Relaxed structures: Ti2AlC

The amount of Pb in Ti2AlC was varied, by putting it in place of one Al atom in cells of 72, 32 and 16 atoms. In each cell the atoms and the lattice relaxed.

Ti2AlC (P63/mmc), relaxed in SCAN (VASP):
{"group": "P6_3/mmc", "cell": {"a": 3.054, "c": 13.694}, "sites": [["Al", "2c", "1/3", "2/3", 0.25], ["C", "2a", 0, 0, 0], ["Ti", "4f", "1/3", "2/3", 0.5835]]}

Pb substituting for Al in Ti2AlC (P63/mmc), 5.56% Pb, relaxed in r2SCAN (our DFT code):
{"group": "P-6m2", "cell": {"a": 9.187, "c": 13.732}, "sites": [["Al", "1c", "1/3", "2/3", 0], ["Al", "1e", "2/3", "1/3", 0], ["Al", "3k", 0.1101, 0.555, 0.5], ["Al", "3k", 0.1106, 0.2212, 0.5], ["Al", "3k", 0.4449, 0.2225, 0.5], ["Al", "6l", 0.0007, 0.3436, 0], ["C", "6n", 0.2222, 0.1111, 0.2495], ["C", "6n", 0.2225, 0.4451, 0.2515], ["C", "6n", 0.5556, 0.1112, 0.2505], ["Pb", "1a", 0, 0, 0], ["Ti", "2g", 0, 0, 0.333], ["Ti", "2h", "1/3", "2/3", 0.3345], ["Ti", "2i", "2/3", "1/3", 0.3336], ["Ti", "6n", 0.1115, 0.5558, 0.1678], ["Ti", "6n", 0.113, 0.226, 0.1682], ["Ti", "6n", 0.4453, 0.2226, 0.1667], ["Ti", "12o", 0.3337, 0.0007, 0.3339]]}

Pb substituting for Al in Ti2AlC (P63/mmc), 5.56% Pb, relaxed in PBEsol (our DFT code):
{"group": "P-6m2", "cell": {"a": 9.133, "c": 13.652}, "sites": [["Al", "1c", "1/3", "2/3", 0], ["Al", "1e", "2/3", "1/3", 0], ["Al", "3k", 0.1103, 0.5552, 0.5], ["Al", "3k", 0.1107, 0.2215, 0.5], ["Al", "3k", 0.4449, 0.2224, 0.5], ["Al", "6l", 0.0004, 0.3425, 0], ["C", "6n", 0.2223, 0.1111, 0.2497], ["C", "6n", 0.2226, 0.4452, 0.2515], ["C", "6n", 0.5556, 0.1112, 0.2505], ["Pb", "1a", 0, 0, 0], ["Ti", "2g", 0, 0, 0.3329], ["Ti", "2h", "1/3", "2/3", 0.3343], ["Ti", "2i", "2/3", "1/3", 0.3335], ["Ti", "6n", 0.1115, 0.5558, 0.1679], ["Ti", "6n", 0.1128, 0.2256, 0.1683], ["Ti", "6n", 0.4452, 0.2226, 0.1669], ["Ti", "12o", 0.3337, 0.0006, 0.3337]]}

Pb substituting for Al in Ti2AlC (P63/mmc), 5.56% Pb, relaxed in HSE06 (our DFT code):
{"group": "P-6m2", "cell": {"a": 9.15, "c": 13.682}, "sites": [["Al", "1c", "1/3", "2/3", 0], ["Al", "1e", "2/3", "1/3", 0], ["Al", "3k", 0.1103, 0.5551, 0.5], ["Al", "3k", 0.1107, 0.2214, 0.5], ["Al", "3k", 0.4449, 0.2224, 0.5], ["Al", "6l", 0.0003, 0.3425, 0], ["C", "6n", 0.2222, 0.1111, 0.2497], ["C", "6n", 0.2226, 0.4451, 0.2515], ["C", "6n", 0.5556, 0.1111, 0.2505], ["Pb", "1a", 0, 0, 0], ["Ti", "2g", 0, 0, 0.3326], ["Ti", "2h", "1/3", "2/3", 0.3339], ["Ti", "2i", "2/3", "1/3", 0.3332], ["Ti", "6n", 0.1114, 0.5557, 0.168], ["Ti", "6n", 0.1129, 0.2258, 0.1686], ["Ti", "6n", 0.4453, 0.2226, 0.1672], ["Ti", "12o", 0.3337, 0.0007, 0.3334]]}

Pb substituting for Al in Ti2AlC (P63/mmc), 12.5% Pb, relaxed in r2SCAN (our DFT code):
{"group": "P-6m2", "cell": {"a": 6.144, "c": 13.741}, "sites": [["Al", "1f", "2/3", "1/3", 0.5], ["Al", "3j", 0.0016, 0.5008, 0], ["Al", "3k", 0.166, 0.3321, 0.5], ["C", "2h", "1/3", "2/3", 0.2528], ["C", "6n", 0.3334, 0.1667, 0.2506], ["Pb", "1a", 0, 0, 0], ["Ti", "2g", 0, 0, 0.3337], ["Ti", "2i", "2/3", "1/3", 0.1675], ["Ti", "6n", 0.169, 0.3381, 0.1692], ["Ti", "6n", 0.5006, 0.0011, 0.3346]]}

Pb substituting for Al in Ti2AlC (P63/mmc), 12.5% Pb, relaxed in PBEsol (our DFT code):
{"group": "P-6m2", "cell": {"a": 6.107, "c": 13.661}, "sites": [["Al", "1f", "2/3", "1/3", 0.5], ["Al", "3j", 0.0007, 0.5004, 0], ["Al", "3k", 0.1662, 0.3324, 0.5], ["C", "2h", "1/3", "2/3", 0.2528], ["C", "6n", 0.3335, 0.1667, 0.2507], ["Pb", "1a", 0, 0, 0], ["Ti", "2g", 0, 0, 0.3336], ["Ti", "2i", "2/3", "1/3", 0.1677], ["Ti", "6n", 0.1689, 0.3377, 0.1692], ["Ti", "6n", 0.5005, 0.0011, 0.3344]]}

Pb substituting for Al in Ti2AlC (P63/mmc), 12.5% Pb, relaxed in HSE06 (our DFT code):
{"group": "P-6m2", "cell": {"a": 6.118, "c": 13.687}, "sites": [["Al", "1f", "2/3", "1/3", 0.5], ["Al", "3j", 0.0005, 0.5003, 0], ["Al", "3k", 0.1662, 0.3323, 0.5], ["C", "2h", "1/3", "2/3", 0.2527], ["C", "6n", 0.3335, 0.1667, 0.2506], ["Pb", "1a", 0, 0, 0], ["Ti", "2g", 0, 0, 0.3333], ["Ti", "2i", "2/3", "1/3", 0.1679], ["Ti", "6n", 0.169, 0.3381, 0.1694], ["Ti", "6n", 0.5005, 0.0011, 0.3342]]}

Pb substituting for Al in Ti2AlC (P63/mmc), 25% Pb, relaxed in r2SCAN (our DFT code):
16
Lattice="3.0979 0 0 -1.549 2.6829 0 0 0 27.5056" pbc="T T T"
Ti 1.549 0.894 1.004
Pb 0 1.789 3.438
Ti 1.549 0.894 5.872
C 0 0 6.979
Ti 0 1.789 8.122
Al 1.549 0.894 10.384
Ti 0 1.789 12.647
C 0 0 13.782
Ti 1.549 0.894 14.915
Al 0 1.789 17.191
Ti 1.549 0.894 19.467
C 0 0 20.6
Ti 0 1.789 21.735
Al 1.549 0.894 23.998
Ti 0 1.789 26.26
C 0 0 27.404

Pb substituting for Al in Ti2AlC (P63/mmc), 25% Pb, relaxed in PBEsol (our DFT code):
16
Lattice="3.078 0 0 -1.539 2.6657 0 0 0 27.343" pbc="T T T"
Ti 1.539 0.889 1.002
Pb 0 1.777 3.418
Ti 1.539 0.889 5.834
C 0 0 6.939
Ti 0 1.777 8.069
Al 1.539 0.889 10.322
Ti 0 1.777 12.575
C 0 0 13.701
Ti 1.539 0.889 14.825
Al 0 1.777 17.089
Ti 1.539 0.889 19.354
C 0 0 20.478
Ti 0 1.777 21.604
Al 1.539 0.889 23.857
Ti 0 1.777 26.11
C 0 0 27.24

Pb substituting for Al in Ti2AlC (P63/mmc), 25% Pb, relaxed in LDA (GPAW):
16
Lattice="3.0537 0 0 -1.5268 2.6446 0 0 0 27.0752" pbc="T T T"
Ti 1.527 0.882 1.005
Pb 0 1.763 3.384
Ti 1.527 0.882 5.763
C 0 0 6.867
Ti 0 1.763 7.992
Al 1.527 0.882 10.218
Ti 0 1.763 12.445
C 0 0 13.567
Ti 1.527 0.882 14.687
Al 0 1.763 16.922
Ti 1.527 0.882 19.157
C 0 0 20.277
Ti 0 1.763 21.399
Al 1.527 0.882 23.626
Ti 0 1.763 25.852
C 0 0 26.977

Pb substituting for Al in Ti2AlC (P63/mmc), 25% Pb, relaxed in SCAN (VASP):
16
Lattice="3.098 0 0 -1.549 2.6829 0 0 0 27.3817" pbc="T T T"
Ti 1.549 0.894 1.018
Pb 0 1.789 3.423
Ti 1.549 0.894 5.827
C 0 0 6.935
Ti 0 1.789 8.074
Al 1.549 0.894 10.319
Ti 0 1.789 12.564
C 0 0 13.702
Ti 1.549 0.894 14.834
Al 0 1.789 17.114
Ti 1.549 0.894 19.393
C 0 0 20.525
Ti 0 1.789 21.664
Al 1.549 0.894 23.908
Ti 0 1.789 26.153
C 0 0 27.292

Pb substituting for Al in Ti2AlC (P63/mmc), 25% Pb, relaxed in HSE06 (our DFT code):
16
Lattice="3.084 0 0 -1.542 2.6708 0 0 0 27.3988" pbc="T T T"
Ti 1.542 0.89 1.001
Pb 0 1.781 3.425
Ti 1.542 0.89 5.849
C 0 0 6.95
Ti 0 1.781 8.077
Al 1.542 0.89 10.341
Ti 0 1.781 12.604
C 0 0 13.731
Ti 1.542 0.89 14.857
Al 0 1.781 17.124
Ti 1.542 0.89 19.391
C 0 0 20.517
Ti 0 1.781 21.645
Al 1.542 0.89 23.907
Ti 0 1.781 26.171
C 0 0 27.298

Pb substituting for Al in Ti2AlC (P63/mmc), 25% Pb, relaxed in AM05 (SIESTA):
16
Lattice="3.0783 0 0 -1.5391 2.6659 0 0 0 27.4494" pbc="T T T"
Ti 1.539 0.889 1
Pb 0 1.777 3.431
Ti 1.539 0.889 5.862
C 0 0 6.971
Ti 0 1.777 8.105
Al 1.539 0.889 10.366
Ti 0 1.777 12.626
C 0 0 13.756
Ti 1.539 0.889 14.884
Al 0 1.777 17.156
Ti 1.539 0.889 19.428
C 0 0 20.556
Ti 0 1.777 21.686
Al 1.539 0.889 23.946
Ti 0 1.777 26.206
C 0 0 27.341
